Relaxed structures: Cu2InAlO4

In Cu2InAlO4, one Cu atom in 8 (site 1 of 2) was replaced by Mg, Ag or Pb. All runs used one cell of 32 atoms, in which the atoms and the lattice relaxed.

Cu2InAlO4 (Pmma), relaxed in r2SCAN (our DFT code):
{"group": "Pmma", "cell": {"a": 11.398, "b": 3.058, "c": 5.413}, "sites": [["Al", "2a", 0, 0, 0], ["Cu", "2e", 0.25, 0, 0.2897], ["Cu", "2f", 0.25, 0.5, 0.8625], ["In", "2d", 0, 0.5, 0.5], ["O", "4i", 0.0886, 0, 0.2965], ["O", "4j", 0.0877, 0.5, 0.8587]]}

Cu2InAlO4 (Pmma), relaxed in PBEsol (our DFT code):
{"group": "Pmma", "cell": {"a": 11.368, "b": 3.058, "c": 5.422}, "sites": [["Al", "2a", 0, 0, 0], ["Cu", "2e", 0.25, 0, 0.2878], ["Cu", "2f", 0.25, 0.5, 0.8647], ["In", "2d", 0, 0.5, 0.5], ["O", "4i", 0.0891, 0, 0.2964], ["O", "4j", 0.0881, 0.5, 0.8589]]}

Cu2InAlO4 (Pmma), relaxed in LDA (CP2K):
{"group": "Pmma", "cell": {"a": 11.328, "b": 3.03, "c": 5.389}, "sites": [["Al", "2a", 0, 0, 0], ["Cu", "2e", 0.25, 0, 0.2818], ["Cu", "2f", 0.25, 0.5, 0.8678], ["In", "2d", 0, 0.5, 0.5], ["O", "4i", 0.0889, 0, 0.2942], ["O", "4j", 0.0877, 0.5, 0.8595]]}

Mg substituting for Cu (site 1 of 2) in Cu2InAlO4 (Pmma), 1 in 8, relaxed in r2SCAN (our DFT code):
{"group": "Amm2", "cell": {"a": 11.468, "b": 6.122, "c": 10.864}, "sites": [["Al", "8f", 0.2516, 0.2484, 0.7506], ["Cu", "2a", 0, 0, 0.1818], ["Cu", "2b", 0.5, 0, 0.3166], ["Cu", "2b", 0.5, 0, 0.8199], ["Cu", "4d", 0, 0.2234, 0.4048], ["Cu", "4e", 0.5, 0.2455, 0.1066], ["In", "4c", 0.2489, 0, 0.0004], ["In", "4c", 0.2558, 0, 0.4994], ["Mg", "2a", 0, 0, 0.6494], ["O", "4c", 0.1613, 0, 0.1799], ["O", "4c", 0.1647, 0, 0.6802], ["O", "4c", 0.3383, 0, 0.3195], ["O", "4c", 0.3384, 0, 0.822], ["O", "8f", 0.1619, 0.2485, 0.3984], ["O", "8f", 0.3392, 0.2479, 0.1026]]}

Mg substituting for Cu (site 1 of 2) in Cu2InAlO4 (Pmma), 1 in 8, relaxed in PBEsol (our DFT code):
{"group": "Amm2", "cell": {"a": 11.465, "b": 6.123, "c": 10.905}, "sites": [["Al", "8f", 0.2525, 0.2491, 0.7497], ["Cu", "2a", 0, 0, 0.1852], ["Cu", "2b", 0.5, 0, 0.3143], ["Cu", "2b", 0.5, 0, 0.8173], ["Cu", "4d", 0, 0.2322, 0.3971], ["Cu", "4e", 0.5, 0.2446, 0.1077], ["In", "4c", 0.2491, 0, 0.9997], ["In", "4c", 0.2566, 0, 0.4989], ["Mg", "2a", 0, 0, 0.6851], ["O", "4c", 0.161, 0, 0.1792], ["O", "4c", 0.1661, 0, 0.6781], ["O", "4c", 0.3386, 0, 0.8214], ["O", "4c", 0.3386, 0, 0.3187], ["O", "8f", 0.1604, 0.248, 0.3974], ["O", "8f", 0.3401, 0.2472, 0.102]]}

Mg substituting for Cu (site 1 of 2) in Cu2InAlO4 (Pmma), 1 in 8, relaxed in LDA (CP2K):
{"group": "Amm2", "cell": {"a": 11.42, "b": 6.067, "c": 10.825}, "sites": [["Al", "8f", 0.2521, 0.2486, 0.7504], ["Cu", "2a", 0, 0, 0.1859], ["Cu", "2b", 0.5, 0, 0.3134], ["Cu", "2b", 0.5, 0, 0.8166], ["Cu", "4d", 0, 0.2255, 0.3976], ["Cu", "4e", 0.5, 0.2423, 0.1109], ["In", "4c", 0.248, 0, 0.0001], ["In", "4c", 0.2582, 0, 0.4993], ["Mg", "2a", 0, 0, 0.6639], ["O", "4c", 0.1611, 0, 0.1802], ["O", "4c", 0.1667, 0, 0.6791], ["O", "4c", 0.3382, 0, 0.8218], ["O", "4c", 0.3383, 0, 0.3187], ["O", "8f", 0.1607, 0.2471, 0.3971], ["O", "8f", 0.3399, 0.2462, 0.1037]]}

Ag substituting for Cu (site 1 of 2) in Cu2InAlO4 (Pmma), 1 in 8, relaxed in r2SCAN (our DFT code):
{"group": "Amm2", "cell": {"a": 11.535, "b": 6.103, "c": 10.817}, "sites": [["Ag", "2a", 0, 0, 0.6736], ["Al", "8f", 0.2533, 0.2496, 0.7502], ["Cu", "2a", 0, 0, 0.1824], ["Cu", "2b", 0.5, 0, 0.317], ["Cu", "2b", 0.5, 0, 0.8245], ["Cu", "4d", 0, 0.2384, 0.3974], ["Cu", "4e", 0.5, 0.2405, 0.103], ["In", "4c", 0.2468, 0, 0.0004], ["In", "4c", 0.2568, 0, 0.4989], ["O", "4c", 0.162, 0, 0.1797], ["O", "4c", 0.176, 0, 0.6789], ["O", "4c", 0.339, 0, 0.3195], ["O", "4c", 0.3399, 0, 0.8247], ["O", "8f", 0.1613, 0.2471, 0.3981], ["O", "8f", 0.3408, 0.2453, 0.1011]]}

Ag substituting for Cu (site 1 of 2) in Cu2InAlO4 (Pmma), 1 in 8, relaxed in PBEsol (our DFT code):
{"group": "Amm2", "cell": {"a": 11.499, "b": 6.105, "c": 10.833}, "sites": [["Ag", "2a", 0, 0, 0.6751], ["Al", "8f", 0.2532, 0.2498, 0.7503], ["Cu", "2a", 0, 0, 0.1834], ["Cu", "2b", 0.5, 0, 0.316], ["Cu", "2b", 0.5, 0, 0.823], ["Cu", "4d", 0, 0.2375, 0.3965], ["Cu", "4e", 0.5, 0.2398, 0.104], ["In", "4c", 0.2464, 0, 0.0003], ["In", "4c", 0.2569, 0, 0.499], ["O", "4c", 0.1617, 0, 0.18], ["O", "4c", 0.1751, 0, 0.6788], ["O", "4c", 0.3394, 0, 0.3194], ["O", "4c", 0.34, 0, 0.8243], ["O", "8f", 0.1609, 0.2468, 0.3981], ["O", "8f", 0.3411, 0.2451, 0.1011]]}

Ag substituting for Cu (site 1 of 2) in Cu2InAlO4 (Pmma), 1 in 8, relaxed in LDA (CP2K):
{"group": "Amm2", "cell": {"a": 11.456, "b": 6.047, "c": 10.766}, "sites": [["Ag", "2a", 0, 0, 0.6765], ["Al", "8f", 0.253, 0.2498, 0.7503], ["Cu", "2a", 0, 0, 0.1846], ["Cu", "2b", 0.5, 0, 0.3145], ["Cu", "2b", 0.5, 0, 0.8211], ["Cu", "4d", 0, 0.2353, 0.3943], ["Cu", "4e", 0.5, 0.2387, 0.1068], ["In", "4c", 0.2459, 0, 0.0003], ["In", "4c", 0.2574, 0, 0.4989], ["O", "4c", 0.1621, 0, 0.1803], ["O", "4c", 0.1752, 0, 0.6791], ["O", "4c", 0.3391, 0, 0.319], ["O", "4c", 0.3396, 0, 0.824], ["O", "8f", 0.1611, 0.2464, 0.397], ["O", "8f", 0.3409, 0.2449, 0.1022]]}

Pb substituting for Cu (site 1 of 2) in Cu2InAlO4 (Pmma), 1 in 8, relaxed in r2SCAN (our DFT code):
{"group": "Amm2", "cell": {"a": 11.693, "b": 6.08, "c": 10.824}, "sites": [["Al", "8f", 0.2563, 0.249, 0.7525], ["Cu", "2a", 0, 0, 0.1815], ["Cu", "2b", 0.5, 0, 0.3173], ["Cu", "2b", 0.5, 0, 0.8324], ["Cu", "4d", 0, 0.2444, 0.3934], ["Cu", "4e", 0.5, 0.2332, 0.1032], ["In", "4c", 0.2449, 0, 0.0024], ["In", "4c", 0.265, 0, 0.5002], ["O", "4c", 0.1633, 0, 0.1817], ["O", "4c", 0.1853, 0, 0.6826], ["O", "4c", 0.3406, 0, 0.3205], ["O", "4c", 0.3424, 0, 0.8304], ["O", "8f", 0.1623, 0.2453, 0.3989], ["O", "8f", 0.343, 0.2416, 0.1026], ["Pb", "2a", 0, 0, 0.6242]]}

Pb substituting for Cu (site 1 of 2) in Cu2InAlO4 (Pmma), 1 in 8, relaxed in PBEsol (our DFT code):
{"group": "Amm2", "cell": {"a": 11.653, "b": 6.081, "c": 10.844}, "sites": [["Al", "8f", 0.2561, 0.2491, 0.7527], ["Cu", "2a", 0, 0, 0.1819], ["Cu", "2b", 0.5, 0, 0.3165], ["Cu", "2b", 0.5, 0, 0.8316], ["Cu", "4d", 0, 0.2423, 0.3931], ["Cu", "4e", 0.5, 0.232, 0.1041], ["In", "4c", 0.2439, 0, 0.0025], ["In", "4c", 0.266, 0, 0.5003], ["O", "4c", 0.1627, 0, 0.1822], ["O", "4c", 0.1842, 0, 0.6829], ["O", "4c", 0.341, 0, 0.3204], ["O", "4c", 0.3424, 0, 0.8303], ["O", "8f", 0.1616, 0.2446, 0.3989], ["O", "8f", 0.3432, 0.241, 0.1028], ["Pb", "2a", 0, 0, 0.6203]]}

Pb substituting for Cu (site 1 of 2) in Cu2InAlO4 (Pmma), 1 in 8, relaxed in LDA (CP2K):
{"group": "Amm2", "cell": {"a": 11.599, "b": 6.024, "c": 10.766}, "sites": [["Al", "8f", 0.2558, 0.249, 0.7524], ["Cu", "2a", 0, 0, 0.1833], ["Cu", "2b", 0.5, 0, 0.3148], ["Cu", "2b", 0.5, 0, 0.83], ["Cu", "4d", 0, 0.237, 0.3936], ["Cu", "4e", 0.5, 0.2293, 0.1059], ["In", "4c", 0.243, 0, 0.0022], ["In", "4c", 0.2665, 0, 0.5], ["O", "4c", 0.1629, 0, 0.1825], ["O", "4c", 0.1836, 0, 0.682], ["O", "4c", 0.3406, 0, 0.3196], ["O", "4c", 0.3416, 0, 0.8294], ["O", "8f", 0.1618, 0.2438, 0.398], ["O", "8f", 0.3429, 0.2404, 0.1037], ["Pb", "2a", 0, 0, 0.6252]]}
